Relaxed structures: Al4TeSe2S

In Al4TeSe2S, one S atom in 4 was replaced by I or Bi. All runs used one cell of 32 atoms, in which the atoms and the lattice relaxed.

Al4TeSe2S (P3m1), relaxed in rev-vdW-DF2 (VASP):
{"group": "P3m1", "cell": {"a": 3.801, "c": 16.485}, "sites": [["Al", "1a", 0, 0, 0.1728], ["Al", "1a", 0, 0, 0.3293], ["Al", "1c", "2/3", "1/3", 0.678], ["Al", "1c", "2/3", "1/3", 0.8341], ["S", "1c", "2/3", "1/3", 0.3873], ["Se", "1a", 0, 0, 0.9041], ["Se", "1c", "2/3", "1/3", 0.103], ["Te", "1a", 0, 0, 0.5914]]}

Al4TeSe2S (P3m1), relaxed in r2SCAN+rVV10 (VASP):
{"group": "P3m1", "cell": {"a": 3.786, "c": 16.556}, "sites": [["Al", "1b", "1/3", "2/3", 0.6788], ["Al", "1b", "1/3", "2/3", 0.834], ["Al", "1c", "2/3", "1/3", 0.1729], ["Al", "1c", "2/3", "1/3", 0.3285], ["S", "1b", "1/3", "2/3", 0.385], ["Se", "1b", "1/3", "2/3", 0.1051], ["Se", "1c", "2/3", "1/3", 0.902], ["Te", "1c", "2/3", "1/3", 0.5938]]}

I substituting for S in Al4TeSe2S (P3m1), 1 in 4, spin-polarized, relaxed in rev-vdW-DF2 (VASP) (doubtful: the cell, or its vacuum, may be too small for this result):
{"group": "P3m1", "cell": {"a": 7.682, "c": 16.574}, "sites": [["Al", "1a", 0, 0, 0.1643], ["Al", "1a", 0, 0, 0.3195], ["Al", "1c", "2/3", "1/3", 0.6714], ["Al", "1c", "2/3", "1/3", 0.8282], ["Al", "3d", 0.1702, 0.3405, 0.8311], ["Al", "3d", 0.2004, 0.4008, 0.6794], ["Al", "3d", 0.5004, 0.0007, 0.1641], ["Al", "3d", 0.5008, 0.0016, 0.3193], ["I", "1a", 0, 0, 0.6086], ["S", "3d", 0.503, 0.0059, 0.6112], ["Se", "1a", 0, 0, 0.8936], ["Se", "1c", "2/3", "1/3", 0.0953], ["Se", "3d", 0.1667, 0.3334, 0.0958], ["Se", "3d", 0.5018, 0.0035, 0.8996], ["Te", "1c", "2/3", "1/3", 0.4056], ["Te", "3d", 0.1671, 0.3343, 0.4041]]}

I substituting for S in Al4TeSe2S (P3m1), 1 in 4, spin-polarized, relaxed in r2SCAN+rVV10 (VASP) (doubtful):
{"group": "P3m1", "cell": {"a": 7.645, "c": 16.661}, "sites": [["Al", "1a", 0, 0, 0.1646], ["Al", "1a", 0, 0, 0.3187], ["Al", "1c", "2/3", "1/3", 0.673], ["Al", "1c", "2/3", "1/3", 0.8287], ["Al", "3d", 0.1701, 0.3401, 0.8308], ["Al", "3d", 0.2002, 0.4004, 0.6803], ["Al", "3d", 0.5003, 0.0006, 0.1643], ["Al", "3d", 0.5006, 0.0012, 0.3184], ["I", "1a", 0, 0, 0.6092], ["S", "3d", 0.5034, 0.0067, 0.6134], ["Se", "1a", 0, 0, 0.8915], ["Se", "1c", "2/3", "1/3", 0.0976], ["Se", "3d", 0.1666, 0.3332, 0.098], ["Se", "3d", 0.5016, 0.0031, 0.8978], ["Te", "1c", "2/3", "1/3", 0.4029], ["Te", "3d", 0.1671, 0.3342, 0.4017]]}

Bi substituting for S in Al4TeSe2S (P3m1), 1 in 4, spin-polarized, relaxed in rev-vdW-DF2 (VASP):
{"group": "P3m1", "cell": {"a": 7.718, "c": 16.383}, "sites": [["Al", "1a", 0, 0, 0.1642], ["Al", "1a", 0, 0, 0.321], ["Al", "1c", "2/3", "1/3", 0.673], ["Al", "1c", "2/3", "1/3", 0.8306], ["Al", "3d", 0.1688, 0.3376, 0.8302], ["Al", "3d", 0.1741, 0.3482, 0.6722], ["Al", "3d", 0.5008, 0.0016, 0.164], ["Al", "3d", 0.5018, 0.0035, 0.3212], ["Bi", "1a", 0, 0, 0.5903], ["S", "3d", 0.0007, 0.5003, 0.6172], ["Se", "1a", 0, 0, 0.8959], ["Se", "1c", "2/3", "1/3", 0.0944], ["Se", "3d", 0.1668, 0.3337, 0.0961], ["Se", "3d", 0.5008, 0.0016, 0.9003], ["Te", "1c", "2/3", "1/3", 0.4093], ["Te", "3d", 0.1672, 0.3343, 0.4059]]}

Bi substituting for S in Al4TeSe2S (P3m1), 1 in 4, spin-polarized, relaxed in r2SCAN+rVV10 (VASP):
{"group": "P3m1", "cell": {"a": 7.689, "c": 16.458}, "sites": [["Al", "1a", 0, 0, 0.1652], ["Al", "1a", 0, 0, 0.321], ["Al", "1c", "2/3", "1/3", 0.6728], ["Al", "1c", "2/3", "1/3", 0.8293], ["Al", "3d", 0.169, 0.338, 0.8292], ["Al", "3d", 0.1768, 0.3535, 0.6723], ["Al", "3d", 0.5005, 0.001, 0.1651], ["Al", "3d", 0.5012, 0.0025, 0.3213], ["Bi", "1a", 0, 0, 0.5951], ["S", "3d", 0.0002, 0.5001, 0.6177], ["Se", "1a", 0, 0, 0.8924], ["Se", "1c", "2/3", "1/3", 0.098], ["Se", "3d", 0.1668, 0.3335, 0.0989], ["Se", "3d", 0.5008, 0.0017, 0.8973], ["Te", "1c", "2/3", "1/3", 0.407], ["Te", "3d", 0.167, 0.3339, 0.4046]]}
